Computed properties of KCu2As2 (I4/mmm)

This crystal was derived from KCo2As2 (I4/mmm) by replacing Co by Cu.

The geometry is from r2SCAN (500 eV cutoff) under symmetry constraints. Values from PBEsol follow a separate relaxation.

Computing times, on virtual CPUs of a shared AMD EPYC server
Method | k-points | One run
r2SCAN | 10×10×10 | 42 s on 1 CPU
PBEsol | 10×10×10 | 33 s on 1 CPU
r2SCAN+rVV10 | 10×10×10 | 30 s on 1 CPU
HSE06 | 8×8×8 | 44 s on 6 CPUs
One run is the wall time to compute the 5-atom cell from scratch, at fixed geometry with those k-points, plus any analysis of its bands, orbitals and charges, which differs between methods.

The cell's proportions changed by 50% as it relaxed. The plasma energy is the unscreened one, from the bands' slopes on the Fermi surface, which was sampled on a fine grid of its own, and not on the k-mesh. It is not the plasmon's energy, which is shifted by transitions between bands. Among metals that have been measured, Drude fits to optical data mostly come within 10% of such values for simple and noble metals. They are up to about 40% lower for transition metals and their compounds, and lower still for strongly correlated ones. The mean over directions is a root mean square. The resistivity is only the part that phonons cause in a perfect, ordered crystal, by the Boltzmann equation with harmonic phonons and no thermal expansion. In tests, half of 74 compounds measured 1.1 to 2 times r2SCAN's value, or 1.2 to 2.1 times PBEsol's, in part from their defects. A quarter measured more, carbides often several times as much, and a few about a third less than was computed. The mean over directions is the inverse of the mean conductivity, and is near a polycrystal's value.

The crystal is tetragonal (I4/mmm). Its primitive cell in extended XYZ format, in Å:
5
Lattice="-4.2714 0 0 0 4.2714 0 2.1357 -2.1357 -5.1219" pbc="T T T"
K 0 0 0
Cu -2.136 0 -2.561
Cu 0 2.136 -2.561
As -2.136 2.136 -1.296
As 0 0 -3.826

At 0 K, r2SCAN finds no imaginary vibration in a supercell of 135 atoms.

Method | Formation energy (eV/atom) | Volume per atom (Å³) | Resistivity from phonons at 300 K (mean over directions), in μΩ cm | Drude plasma energy (mean over directions), in eV
r2SCAN | −0.269 | 18.69 | 21.2 | 4.16
PBEsol | −0.195 | 18.25 | 20.4 | 4.27

It has no band gap in r2SCAN, and the states at the Fermi level are mainly As p and Cu d. It has none in HSE06 either.